Relaxed structures: W2GeSi3

The amount of Ga in W2GeSi3 was varied, by putting it in place of one Ge atom in cells of 36 and 24 atoms. In each cell the atoms and the lattice relaxed.

Ga substituting for Ge in W2GeSi3 (Cm), 16.7% Ga, relaxed in r2SCAN (VASP):
36
Lattice="4.8599 4.8573 -3.9556 4.8599 -4.8573 -3.9556 -3.2353 0 -7.9111" pbc="T T T"
Si 6.516 0 -13.125
W 4.827 -1.634 -11.882
W 4.827 1.634 -11.882
Si 3.251 -3.241 -10.565
Si 3.265 0 -10.574
Si 3.251 3.241 -10.565
Ga 6.48 0 -10.536
Si 1.661 -1.618 -9.216
Si 4.842 -1.602 -9.212
Si 1.661 1.618 -9.216
Si 4.842 1.602 -9.212
W 3.279 -3.222 -7.942
W -3.212 0 -7.922
W -0.014 0 -7.913
W 3.255 0 -7.928
W 6.458 0 -7.897
W 3.279 3.222 -7.942
Ge 1.615 -1.633 -6.593
Si 4.867 -1.622 -6.613
Ge 8.097 -1.618 -6.592
Ge 1.615 1.633 -6.593
Si 4.867 1.622 -6.613
Ge 8.097 1.618 -6.592
Si 3.26 -3.256 -5.263
Si -0.028 0 -5.253
Si 3.274 0 -5.259
Si 6.445 0 -5.25
Si 3.26 3.256 -5.263
Si 6.448 -3.236 -5.248
Si 6.448 3.236 -5.248
W 1.6 -1.614 -3.956
W 4.875 -1.618 -3.975
W 1.6 1.614 -3.956
W 4.875 1.618 -3.975
Si -0.004 0 -2.659
Ge 3.232 0 -2.637

Ga substituting for Ge in W2GeSi3 (Cm), 16.7% Ga, relaxed in PBEsol (GPAW):
36
Lattice="4.8474 4.8443 -3.9661 4.8474 -4.8443 -3.9661 -3.2271 0 -7.9323" pbc="T T T"
Si 6.498 0 -13.167
W 4.814 -1.631 -11.916
W 4.814 1.631 -11.916
Si 3.242 -3.232 -10.59
Si 3.256 0 -10.598
Ga 6.462 0 -10.565
Si 3.242 3.232 -10.59
Si 1.654 -1.614 -9.242
Si 4.829 -1.601 -9.238
Si 1.654 1.614 -9.242
Si 4.829 1.601 -9.238
W 3.27 -3.213 -7.963
W 3.27 3.213 -7.963
W -3.205 0 -7.942
W -0.014 0 -7.935
W 3.246 0 -7.947
W 6.442 0 -7.918
Ge 1.611 -1.628 -6.61
Si 4.854 -1.617 -6.627
Ge 8.076 -1.614 -6.608
Ge 1.611 1.628 -6.61
Si 4.854 1.617 -6.627
Ge 8.076 1.614 -6.608
Si 3.252 -3.244 -5.277
Si 6.433 -3.228 -5.266
Si -0.026 0 -5.27
Si 3.263 0 -5.276
Si 6.43 0 -5.267
Si 3.252 3.244 -5.277
Si 6.433 3.228 -5.266
W 1.596 -1.61 -3.967
W 4.862 -1.614 -3.984
W 1.596 1.61 -3.967
W 4.862 1.614 -3.984
Si -0.005 0 -2.663
Ge 3.224 0 -2.642

Ga substituting for Ge in W2GeSi3 (Cm), 25% Ga, relaxed in r2SCAN (VASP):
24
Lattice="0 6.4727 0 6.4722 3.2364 0.0003 -3.2331 0 -7.9221" pbc="T T T"
W -0.018 3.236 -7.908
Si -1.612 1.615 -6.621
Si -1.612 4.857 -6.621
Ge 1.619 4.853 -6.6
Ge 1.619 8.093 -6.6
Si -0.036 3.236 -5.261
Si -0.028 6.473 -5.261
Si 3.274 6.473 -5.269
Si 3.272 3.236 -5.222
W -1.585 1.632 -3.988
W -1.585 4.841 -3.988
W 1.585 4.871 -3.974
W 1.585 8.075 -3.974
Si 0.023 3.236 -2.659
Si -0.005 6.473 -2.656
Ga 3.231 3.236 -2.624
Ge 3.232 6.473 -2.639
Si 1.601 1.632 -1.305
Si 1.601 4.84 -1.305
Si 4.873 4.839 -1.313
Si 4.873 8.106 -1.313
W 0.014 3.236 -0.021
W 0.025 6.473 -0.014
W 3.211 6.473 -0.002

Ga substituting for Ge in W2GeSi3 (Cm), 25% Ga, relaxed in PBEsol (GPAW):
24
Lattice="0 6.4567 0 6.4554 3.2283 0.0006 -3.225 0 -7.944" pbc="T T T"
W -0.018 3.228 -7.93
Si -1.608 1.612 -6.635
Si -1.608 4.845 -6.635
Ge 1.614 4.841 -6.617
Ge 1.614 8.073 -6.617
Si -0.033 3.228 -5.279
Si -0.027 6.457 -5.278
Si 3.263 6.457 -5.285
Si 3.261 3.228 -5.243
W -1.581 1.629 -3.999
W -1.581 4.828 -3.999
W 1.581 4.86 -3.986
W 1.581 8.054 -3.986
Si 0.023 3.228 -2.663
Si -0.006 6.457 -2.66
Ga 3.224 3.228 -2.633
Ge 3.223 6.457 -2.646
Si 1.596 1.625 -1.31
Si 1.596 4.831 -1.31
Si 4.861 4.831 -1.316
Si 4.861 8.082 -1.316
W 0.015 3.228 -0.02
W 0.024 6.457 -0.012
W 3.204 6.457 -0.003
